Relaxed structures: W3MoGe2Si6

A uniaxial stress strained W3MoGe2Si6 along [010]. Positive strain is tensile. Indices refer to the conventional cell of the ordered crystal (Pm). The atoms and the rest of the lattice relaxed, so that the only stress is the imposed one.

W3MoGe2Si6 (Pm), +1% uniaxial strain along [010], relaxed in r2SCAN (VASP):
{"group": "Pm", "cell": {"a": 4.557, "b": 4.627, "c": 7.923, "beta": 90.26}, "sites": [["Ge", "1a", 0.0037, 0, 0.6666], ["Ge", "1b", 0.2501, 0.5, 0.4153], ["Mo", "1b", 0.7489, 0.5, 0.247], ["Si", "1a", 0.4969, 0, 0.8373], ["Si", "1a", 0.5024, 0, 0.1687], ["Si", "1a", 0.9929, 0, 0.3268], ["Si", "1b", 0.2487, 0.5, 0.0793], ["Si", "1b", 0.7414, 0.5, 0.5846], ["Si", "1b", 0.7547, 0.5, 0.9195], ["W", "1a", 0.0004, 0, 0.0028], ["W", "1a", 0.5043, 0, 0.498], ["W", "1b", 0.2556, 0.5, 0.7541]]}

W3MoGe2Si6 (Pm), +1% uniaxial strain along [010], relaxed in PBEsol (GPAW):
{"group": "Pm", "cell": {"a": 4.56, "b": 4.616, "c": 7.907, "beta": 90.01}, "sites": [["Ge", "1a", 0.0031, 0, 0.6664], ["Ge", "1b", 0.2495, 0.5, 0.415], ["Mo", "1b", 0.7489, 0.5, 0.2473], ["Si", "1a", 0.4975, 0, 0.8372], ["Si", "1a", 0.502, 0, 0.1686], ["Si", "1a", 0.9934, 0, 0.3272], ["Si", "1b", 0.2493, 0.5, 0.0798], ["Si", "1b", 0.7422, 0.5, 0.5844], ["Si", "1b", 0.7542, 0.5, 0.9194], ["W", "1a", 0.0005, 0, 0.0027], ["W", "1a", 0.5041, 0, 0.4981], ["W", "1b", 0.2554, 0.5, 0.754]]}

W3MoGe2Si6 (Pm), +2% uniaxial strain along [010], relaxed in r2SCAN (VASP):
{"group": "Pm", "cell": {"a": 4.551, "b": 4.673, "c": 7.914, "beta": 90.27}, "sites": [["Ge", "1a", 0.0038, 0, 0.6667], ["Ge", "1b", 0.2503, 0.5, 0.4154], ["Mo", "1b", 0.749, 0.5, 0.247], ["Si", "1a", 0.4967, 0, 0.8372], ["Si", "1a", 0.5025, 0, 0.1686], ["Si", "1a", 0.9931, 0, 0.3269], ["Si", "1b", 0.2485, 0.5, 0.0793], ["Si", "1b", 0.7415, 0.5, 0.5846], ["Si", "1b", 0.7547, 0.5, 0.9195], ["W", "1a", 0.0004, 0, 0.0028], ["W", "1a", 0.5042, 0, 0.498], ["W", "1b", 0.2553, 0.5, 0.7541]]}

W3MoGe2Si6 (Pm), +2% uniaxial strain along [010], relaxed in PBEsol (GPAW):
{"group": "Pm", "cell": {"a": 4.554, "b": 4.662, "c": 7.898, "beta": 90.03}, "sites": [["Ge", "1a", 0.0032, 0, 0.6665], ["Ge", "1b", 0.2497, 0.5, 0.4151], ["Mo", "1b", 0.749, 0.5, 0.2472], ["Si", "1a", 0.4974, 0, 0.8371], ["Si", "1a", 0.5021, 0, 0.1685], ["Si", "1a", 0.9936, 0, 0.3273], ["Si", "1b", 0.2491, 0.5, 0.0798], ["Si", "1b", 0.7423, 0.5, 0.5844], ["Si", "1b", 0.7542, 0.5, 0.9194], ["W", "1a", 0.0004, 0, 0.0027], ["W", "1a", 0.5039, 0, 0.4981], ["W", "1b", 0.2551, 0.5, 0.7539]]}

W3MoGe2Si6 (Pm), +3% uniaxial strain along [010], relaxed in r2SCAN (VASP):
{"group": "Pm", "cell": {"a": 4.546, "b": 4.719, "c": 7.905, "beta": 90.28}, "sites": [["Ge", "1a", 0.0039, 0, 0.6667], ["Ge", "1b", 0.2505, 0.5, 0.4154], ["Mo", "1b", 0.7492, 0.5, 0.247], ["Si", "1a", 0.4966, 0, 0.8371], ["Si", "1a", 0.5026, 0, 0.1686], ["Si", "1a", 0.9932, 0, 0.327], ["Si", "1b", 0.2483, 0.5, 0.0793], ["Si", "1b", 0.7417, 0.5, 0.5846], ["Si", "1b", 0.7547, 0.5, 0.9195], ["W", "1a", 0.0003, 0, 0.0028], ["W", "1a", 0.5041, 0, 0.4979], ["W", "1b", 0.255, 0.5, 0.7541]]}

W3MoGe2Si6 (Pm), +3% uniaxial strain along [010], relaxed in PBEsol (GPAW):
{"group": "Pm", "cell": {"a": 4.548, "b": 4.707, "c": 7.889, "beta": 90.04}, "sites": [["Ge", "1a", 0.0032, 0, 0.6665], ["Ge", "1b", 0.2499, 0.5, 0.4151], ["Mo", "1b", 0.7492, 0.5, 0.2472], ["Si", "1a", 0.4972, 0, 0.837], ["Si", "1a", 0.5022, 0, 0.1685], ["Si", "1a", 0.9938, 0, 0.3274], ["Si", "1b", 0.249, 0.5, 0.0798], ["Si", "1b", 0.7425, 0.5, 0.5844], ["Si", "1b", 0.7542, 0.5, 0.9193], ["W", "1a", 0.0004, 0, 0.0027], ["W", "1a", 0.5038, 0, 0.498], ["W", "1b", 0.2548, 0.5, 0.7539]]}

W3MoGe2Si6 (Pm), +3% uniaxial strain along [010], other dimensions held, relaxed in r2SCAN (VASP):
{"group": "Pm", "cell": {"a": 4.561, "b": 4.719, "c": 7.928, "beta": 90.24}, "sites": [["Ge", "1a", 0.004, 0, 0.6668], ["Ge", "1b", 0.2507, 0.5, 0.4155], ["Mo", "1b", 0.7492, 0.5, 0.2469], ["Si", "1a", 0.4963, 0, 0.8371], ["Si", "1a", 0.5028, 0, 0.1687], ["Si", "1a", 0.9929, 0, 0.3268], ["Si", "1b", 0.2481, 0.5, 0.0792], ["Si", "1b", 0.7413, 0.5, 0.5845], ["Si", "1b", 0.755, 0.5, 0.9196], ["W", "1a", 0.0003, 0, 0.0029], ["W", "1a", 0.5042, 0, 0.4979], ["W", "1b", 0.2552, 0.5, 0.7541]]}

W3MoGe2Si6 (Pm), +3% uniaxial strain along [010], other dimensions held, relaxed in PBEsol (GPAW):
{"group": "Pm", "cell": {"a": 4.566, "b": 4.707, "c": 7.917, "beta": 90.01}, "sites": [["Ge", "1a", 0.9966, 0, 0.6666], ["Ge", "1b", 0.75, 0.5, 0.4152], ["Mo", "1b", 0.2508, 0.5, 0.2472], ["Si", "1a", 0.0066, 0, 0.3272], ["Si", "1a", 0.4977, 0, 0.1686], ["Si", "1a", 0.503, 0, 0.837], ["Si", "1b", 0.2455, 0.5, 0.9194], ["Si", "1b", 0.258, 0.5, 0.5844], ["Si", "1b", 0.7512, 0.5, 0.0797], ["W", "1a", 0.496, 0, 0.498], ["W", "1a", 0.9996, 0, 0.0028], ["W", "1b", 0.745, 0.5, 0.754]]}
